Relaxed structures: Nb2BAs

Films of Nb2BAs with (11-20) faces were cut to different thicknesses. Each has the bulk's composition, and bare surfaces. Indices refer to the conventional cell of the ordered crystal (P63/mmc). The in-plane lattice was held at the bulk's, and all atoms relaxed.

Nb2BAs (P63/mmc), relaxed in r2SCAN:
{"group": "P6_3/mmc", "cell": {"a": 3.385, "c": 12.012}, "sites": [["As", "2c", "1/3", "2/3", 0.25], ["B", "2a", 0, 0, 0], ["Nb", "4f", "1/3", "2/3", 0.6005]]}

Nb2BAs (P63/mmc), relaxed in r2SCAN+D3(BJ):
{"group": "P6_3/mmc", "cell": {"a": 3.366, "c": 11.969}, "sites": [["As", "2c", "1/3", "2/3", 0.25], ["B", "2a", 0, 0, 0], ["Nb", "4f", "1/3", "2/3", 0.6006]]}

The (11-20) surface of Nb2BAs (P63/mmc), 5.0 Å film, relaxed in r2SCAN:
24
Lattice="12.0119 0 0 0 5.8633 0 0 0 16.3478" pbc="T T F"
As 9.009 0.749 6.276
As 3.003 5.115 6.276
Nb 1.127 1.02 6.636
Nb 4.879 1.02 6.636
B 0 2.932 6.583
B 6.006 2.932 6.583
Nb 7.133 4.844 6.636
Nb 10.885 4.844 6.636
B 0 0 8.174
B 6.006 0 8.174
As 3.003 1.911 8.174
Nb 7.299 1.916 8.174
Nb 10.718 1.916 8.174
Nb 1.293 3.947 8.174
Nb 4.712 3.947 8.174
As 9.009 3.952 8.174
Nb 1.127 1.02 9.711
Nb 4.879 1.02 9.711
Nb 7.133 4.844 9.711
Nb 10.885 4.844 9.711
B 0 2.932 9.765
B 6.006 2.932 9.765
As 9.009 0.749 10.072
As 3.003 5.115 10.072

The (11-20) surface of Nb2BAs (P63/mmc), 5.0 Å film, relaxed in PBEsol:
24
Lattice="11.9898 0 0 0 5.7985 0 0 0 16.3478" pbc="T T F"
As 8.992 0.769 6.343
As 2.997 5.029 6.343
Nb 1.128 1 6.644
Nb 4.867 1 6.644
B 0 2.899 6.585
B 5.995 2.899 6.585
Nb 7.123 4.799 6.644
Nb 10.862 4.799 6.644
B 0 0 8.174
B 5.995 0 8.174
As 2.997 1.869 8.174
Nb 7.287 1.901 8.174
Nb 10.698 1.901 8.174
Nb 1.292 3.897 8.174
Nb 4.703 3.897 8.174
As 8.992 3.929 8.174
Nb 1.128 1 9.704
Nb 4.867 1 9.704
Nb 7.123 4.799 9.704
Nb 10.862 4.799 9.704
B 0 2.899 9.763
B 5.995 2.899 9.763
As 8.992 0.769 10.005
As 2.997 5.029 10.005

The (11-20) surface of Nb2BAs (P63/mmc), 6.7 Å film, relaxed in r2SCAN:
32
Lattice="12.0119 0 0 0 5.8633 0 0 0 18.0217" pbc="T T F"
As 9.009 0.768 6.219
As 3.003 5.096 6.219
B 0 2.932 6.55
B 6.006 2.932 6.55
Nb 1.169 1.019 6.679
Nb 4.837 1.019 6.679
Nb 7.175 4.844 6.679
Nb 10.843 4.844 6.679
Nb 7.251 1.935 8.126
Nb 10.767 1.935 8.126
Nb 1.245 3.929 8.126
Nb 4.761 3.929 8.126
B 0 0 8.229
B 6.006 0 8.229
As 3.003 1.958 8.162
As 9.009 3.905 8.162
B 0 2.932 9.793
B 6.006 2.932 9.793
Nb 1.245 0.997 9.895
Nb 4.761 0.997 9.895
As 9.009 0.974 9.86
As 3.003 4.889 9.86
Nb 7.251 4.866 9.895
Nb 10.767 4.866 9.895
Nb 7.175 1.912 11.343
Nb 10.843 1.912 11.343
Nb 1.169 3.951 11.343
Nb 4.837 3.951 11.343
B 0 0 11.472
B 6.006 0 11.472
As 3.003 2.164 11.803
As 9.009 3.699 11.803

The (11-20) surface of Nb2BAs (P63/mmc), 6.7 Å film, relaxed in PBEsol:
32
Lattice="11.9898 0 0 0 5.7985 0 0 0 18.0217" pbc="T T F"
As 8.992 0.787 6.312
As 2.997 5.012 6.312
B 0 2.899 6.563
B 5.995 2.899 6.563
Nb 1.163 0.999 6.685
Nb 4.832 0.999 6.685
Nb 7.158 4.799 6.685
Nb 10.827 4.799 6.685
Nb 7.238 1.917 8.142
Nb 10.747 1.917 8.142
Nb 1.243 3.881 8.142
Nb 4.752 3.881 8.142
B 0 0 8.232
B 5.995 0 8.232
As 2.997 1.924 8.164
As 8.992 3.875 8.164
B 0 2.899 9.79
B 5.995 2.899 9.79
Nb 1.243 0.982 9.879
Nb 4.752 0.982 9.879
As 8.992 0.976 9.857
As 2.997 4.823 9.857
Nb 7.238 4.817 9.879
Nb 10.747 4.817 9.879
Nb 7.158 1.9 11.337
Nb 10.827 1.9 11.337
Nb 1.163 3.899 11.337
Nb 4.832 3.899 11.337
B 0 0 11.459
B 5.995 0 11.459
As 2.997 2.112 11.71
As 8.992 3.686 11.71

The (11-20) surface of Nb2BAs (P63/mmc), 8.4 Å film, relaxed in r2SCAN:
40
Lattice="12.0119 0 0 0 5.8633 0 0 0 19.6956" pbc="T T F"
As 9.009 0.767 6.211
As 3.003 5.096 6.211
B 0 2.932 6.557
B 6.006 2.932 6.557
Nb 1.169 1.02 6.662
Nb 4.837 1.02 6.662
Nb 7.175 4.843 6.662
Nb 10.843 4.843 6.662
Nb 7.254 1.93 8.118
Nb 10.764 1.93 8.118
As 3.003 1.964 8.129
Nb 1.248 3.933 8.118
Nb 4.758 3.933 8.118
As 9.009 3.899 8.129
B 0 0 8.194
B 6.006 0 8.194
Nb 1.185 0.99 9.848
Nb 4.821 0.99 9.848
As 9.009 0.97 9.848
B 0 2.932 9.848
B 6.006 2.932 9.848
As 3.003 4.893 9.848
Nb 7.191 4.873 9.848
Nb 10.827 4.873 9.848
B 0 0 11.502
B 6.006 0 11.502
Nb 7.254 1.93 11.577
Nb 10.764 1.93 11.577
As 3.003 1.964 11.566
Nb 1.248 3.933 11.577
Nb 4.758 3.933 11.577
As 9.009 3.899 11.566
Nb 1.169 1.02 13.034
Nb 4.837 1.02 13.034
Nb 7.175 4.843 13.034
Nb 10.843 4.843 13.034
B 0 2.932 13.139
B 6.006 2.932 13.139
As 9.009 0.767 13.485
As 3.003 5.096 13.485

The (11-20) surface of Nb2BAs (P63/mmc), 8.4 Å film, relaxed in PBEsol:
40
Lattice="11.9898 0 0 0 5.7985 0 0 0 19.6956" pbc="T T F"
As 8.992 0.784 6.312
As 2.997 5.014 6.312
B 0 2.899 6.581
B 5.995 2.899 6.581
Nb 1.167 0.999 6.681
Nb 4.828 0.999 6.681
Nb 7.161 4.799 6.681
Nb 10.823 4.799 6.681
As 2.997 1.931 8.144
Nb 7.242 1.917 8.148
Nb 10.743 1.917 8.148
Nb 1.247 3.882 8.148
Nb 4.748 3.882 8.148
As 8.992 3.868 8.144
B 0 0 8.207
B 5.995 0 8.207
Nb 1.186 0.981 9.848
Nb 4.809 0.981 9.848
As 8.992 0.961 9.848
B 0 2.899 9.848
B 5.995 2.899 9.848
As 2.997 4.838 9.848
Nb 7.181 4.818 9.848
Nb 10.804 4.818 9.848
B 0 0 11.489
B 5.995 0 11.489
Nb 7.242 1.917 11.547
Nb 10.743 1.917 11.547
Nb 1.247 3.882 11.547
Nb 4.748 3.882 11.547
As 2.997 1.931 11.551
As 8.992 3.868 11.551
Nb 1.167 0.999 13.015
Nb 4.828 0.999 13.015
Nb 7.161 4.799 13.015
Nb 10.823 4.799 13.015
B 0 2.899 13.114
B 5.995 2.899 13.114
As 8.992 0.784 13.384
As 2.997 5.014 13.384

The (11-20) surface of Nb2BAs (P63/mmc), 8.4 Å film, relaxed in r2SCAN+D3(BJ):
40
Lattice="11.9668 0 0 0 5.8314 0 0 0 19.6956" pbc="T T F"
As 8.975 0.78 6.216
As 2.992 5.051 6.216
B 0 2.916 6.557
B 5.983 2.916 6.557
Nb 1.165 1.011 6.66
Nb 4.819 1.011 6.66
Nb 7.148 4.821 6.66
Nb 10.802 4.821 6.66
As 2.992 1.946 8.134
Nb 7.228 1.923 8.124
Nb 10.722 1.923 8.124
Nb 1.245 3.908 8.124
Nb 4.739 3.908 8.124
As 8.975 3.886 8.134
B 0 0 8.196
B 5.983 0 8.196
Nb 1.183 0.983 9.848
Nb 4.8 0.983 9.848
As 8.975 0.97 9.848
B 0 2.916 9.848
B 5.983 2.916 9.848
Nb 7.167 4.848 9.848
Nb 10.784 4.848 9.848
As 2.992 4.862 9.848
B 0 0 11.5
B 5.983 0 11.5
As 2.992 1.946 11.561
Nb 7.228 1.923 11.572
Nb 10.722 1.923 11.572
Nb 1.245 3.908 11.572
Nb 4.739 3.908 11.572
As 8.975 3.886 11.561
Nb 1.165 1.011 13.036
Nb 4.819 1.011 13.036
Nb 7.148 4.821 13.036
Nb 10.802 4.821 13.036
B 0 2.916 13.139
B 5.983 2.916 13.139
As 8.975 0.78 13.48
As 2.992 5.051 13.48
